Relaxed structures: PtNi3Ge2Si2

In PtNi3Ge2Si2, every Ni atom was replaced by Pd or Ir. Each began in the structure of PtNi3Ge2Si2, and the atoms and the lattice relaxed within its symmetry.

PtNi3Ge2Si2 (Amm2), relaxed in r2SCAN:
{"group": "Amm2", "cell": {"a": 3.346, "b": 6.45, "c": 9.632}, "sites": [["Ge", "2b", 0.5, 0, 0.3249], ["Ge", "2b", 0.5, 0, 0.8387], ["Ni", "2b", 0.5, 0, 0.0814], ["Ni", "4d", 0, 0.2444, 0.9189], ["Pt", "2b", 0.5, 0, 0.5809], ["Si", "4d", 0, 0.2396, 0.1681]]}

PtNi3Ge2Si2 (Amm2), relaxed in PBEsol:
{"group": "Amm2", "cell": {"a": 3.358, "b": 6.319, "c": 9.678}, "sites": [["Ge", "2b", 0.5, 0, 0.3253], ["Ge", "2b", 0.5, 0, 0.8383], ["Ni", "2b", 0.5, 0, 0.081], ["Ni", "4d", 0, 0.2441, 0.9195], ["Pt", "2b", 0.5, 0, 0.5803], ["Si", "4d", 0, 0.239, 0.1681]]}

PtPd3Ge2Si2 (Amm2), relaxed in r2SCAN:
{"group": "Amm2", "cell": {"a": 3.466, "b": 6.884, "c": 10.094}, "sites": [["Ge", "2b", 0.5, 0, 0.3302], ["Ge", "2b", 0.5, 0, 0.8331], ["Pd", "2b", 0.5, 0, 0.0841], ["Pd", "4d", 0, 0.2492, 0.9177], ["Pt", "2b", 0.5, 0, 0.5862], ["Si", "4d", 0, 0.2457, 0.6655]]}

PtPd3Ge2Si2 (Amm2), relaxed in PBEsol:
{"group": "Amm2", "cell": {"a": 3.422, "b": 6.817, "c": 10.127}, "sites": [["Ge", "2b", 0.5, 0, 0.3293], ["Ge", "2b", 0.5, 0, 0.8326], ["Pd", "2b", 0.5, 0, 0.0829], ["Pd", "4d", 0, 0.2496, 0.919], ["Pt", "2b", 0.5, 0, 0.5853], ["Si", "4d", 0, 0.2472, 0.6659]]}

PtIr3Ge2Si2 (Amm2), relaxed in r2SCAN:
{"group": "Amm2", "cell": {"a": 3.746, "b": 5.99, "c": 10.311}, "sites": [["Ge", "2b", 0.5, 0, 0.3313], ["Ge", "2b", 0.5, 0, 0.8346], ["Ir", "2b", 0.5, 0, 0.0914], ["Ir", "4d", 0, 0.2478, 0.9091], ["Pt", "2b", 0.5, 0, 0.5937], ["Si", "4d", 0, 0.2389, 0.1654]]}

PtIr3Ge2Si2 (Amm2), relaxed in PBEsol:
{"group": "Amm2", "cell": {"a": 3.763, "b": 5.904, "c": 10.278}, "sites": [["Ge", "2b", 0.5, 0, 0.331], ["Ge", "2b", 0.5, 0, 0.8339], ["Ir", "2b", 0.5, 0, 0.0901], ["Ir", "4d", 0, 0.2481, 0.9108], ["Pt", "2b", 0.5, 0, 0.5915], ["Si", "4d", 0, 0.24, 0.166]]}

PtPd3Ge2Si2 (Amm2), held on the lattice of PtNi3Ge2Si2, relaxed in r2SCAN:
{"group": "Amm2", "cell": {"a": 3.346, "b": 6.45, "c": 9.632}, "sites": [["Ge", "2b", 0.5, 0, 0.3262], ["Ge", "2b", 0.5, 0, 0.8292], ["Pd", "2b", 0.5, 0, 0.0806], ["Pd", "4d", 0, 0.2488, 0.9205], ["Pt", "2b", 0.5, 0, 0.5824], ["Si", "4d", 0, 0.2494, 0.6703]]}

PtPd3Ge2Si2 (Amm2), held on the lattice of PtNi3Ge2Si2, relaxed in PBEsol:
{"group": "Amm2", "cell": {"a": 3.358, "b": 6.319, "c": 9.678}, "sites": [["Ge", "2b", 0.5, 0, 0.3258], ["Ge", "2b", 0.5, 0, 0.829], ["Pd", "2b", 0.5, 0, 0.0801], ["Pd", "4d", 0, 0.249, 0.921], ["Pt", "2b", 0.5, 0, 0.5821], ["Si", "4d", 0, 0.2498, 0.1705]]}
